Magnetic moments of Cr3Pd7Au2 (Pmmn)

The starting structure is that of NbPd3 (Pmmn), with Nb replaced by Cr, and the Pd on one of its sites replaced by Au.

Method
VASP relaxed the atoms and the lattice in PBE, with PBE PAW potentials (Cr_pv, Pd, Au), a 520 eV cutoff, Gaussian smearing of 0.1 eV and 5×2×6 k-points along the computed cell's own vectors. The spins are collinear and spin–orbit coupling is left out, so no moment has an orbital part. An atom's moment is the part within a sphere round it, so the atoms' moments needn't add up to the cell's. In a test, such moments on V to Ni lay typically 0.2 to 0.4 μB from measured ordered moments. In a test, a search of spin orders like the one below ended with antiparallel spins for three in four known antiferromagnets, and with parallel ones for seven in eight ferromagnets.

Computing times, on virtual CPUs of a shared Intel Xeon server
Method | k-points | Work | Runs | Total CPU time
PBE (VASP) | 5×2×6 | 1 cell of 24 atoms, relaxed | 6 | 13 h
A total includes any relaxation, mostly from another method's geometry, and further runs for band edges, spin states, other properties or references, whose cells and meshes can differ.

The PBE formation energy is against the pure elements, each relaxed by the same method, and has no fitted corrections. In a test on known compounds, such values lay typically 0.05 eV per atom from measured enthalpies, and over 0.18 in one case of ten. It doesn't show whether the crystal is stable against other compounds.

Results
Net spin moment of the 24-atom cell: PBE gives 0.00 μB
Formation energy: PBE gives −0.072 eV/atom
Volume: PBE gives 15.45 Å³ per atom

In PBE the state given has antiparallel spins that cancel, and no gap or one of under 0.1 eV. Its spins started with sizes of 3 μB on Cr. The crystal was first relaxed from a start with parallel spins, and two other patterns of signs were then tried at that geometry. The lower lay 161 meV per atom of Cr below the first state, so it was relaxed in its turn and is the one given. The first had parallel spins, with a net moment of 19.40 μB for this cell. An order that wasn't tried may lie lower. The relaxation kept the symmetry of the atoms and their starting spins. Any distortions of under 0.02 Å were then averaged out.

Structure
The crystal is orthorhombic (Pmmn). Its 24-atom cell in POSCAR format:
Cr3Pd7Au2
1.0
5.5773 0 0
0 13.7231 0
0 0 4.8452
Cr Pd Au
6 14 4
Direct
0.5 0.829 0.6698
0 0.671 0.3302
0 0 0.9977
0 0.329 0.3302
0.5 0.171 0.6698
0.5 0.5 0.0023
0.7495 0.8325 0.1645
0.7505 0.3325 0.8355
0.7495 0.1675 0.1645
0.2505 0.8325 0.1645
0.7505 0.6675 0.8355
0.5 0.6681 0.3329
0.2505 0.1675 0.1645
0 0.1681 0.6671
0.2495 0.6675 0.8355
0.5 0 0.9924
0.5 0.3319 0.3329
0.2495 0.3325 0.8355
0 0.8319 0.6671
0 0.5 0.0076
0.7498 0.5 0.5029
0.7502 0 0.4971
0.2498 0 0.4971
0.2502 0.5 0.5029

Spin moments in μB, in the same order of atoms:
PBE: 3.17 −3.17 −3.29 −3.17 3.17 3.29 −0.02 0.02 −0.02 −0.02 0.02 0.11 −0.02 −0.11 0.02 0.09 0.11 0.02 −0.11 −0.09 0.00 0.00 0.00 0.00